Relaxed structures: Ti3Cr2N5

In Ti3Cr2N5, a fraction x of the Cr atoms was replaced by Zr. Every composition used one cell of 10 atoms with 2 of these sites, and the atoms and the lattice relaxed.

Ti3Cr2N5 (C2/m), spin-polarized, relaxed in PBE (CP2K):
{"group": "C2/m", "cell": {"a": 9.371, "b": 4.231, "c": 6.648, "beta": 134.76}, "sites": [["Cr", "4i", 0.1977, 0.5, 0.3], ["N", "2c", 0, 0, 0.5], ["N", "4i", 0.1, 0.5, 0.9049], ["N", "4i", 0.202, 0, 0.3042], ["Ti", "2d", 0, 0.5, 0.5], ["Ti", "4i", 0.0918, 0, 0.8869]]}

Ti3Zr2N5 (C2/m), relaxed in PBE (CP2K):
{"group": "C2/m", "cell": {"a": 9.846, "b": 4.434, "c": 6.964, "beta": 134.83}, "sites": [["N", "2c", 0, 0, 0.5], ["N", "4i", 0.1051, 0.5, 0.3153], ["N", "4i", 0.1974, 0, 0.1045], ["Ti", "2d", 0, 0.5, 0.5], ["Ti", "4i", 0.1072, 0, 0.3074], ["Zr", "4i", 0.2007, 0.5, 0.1024]]}
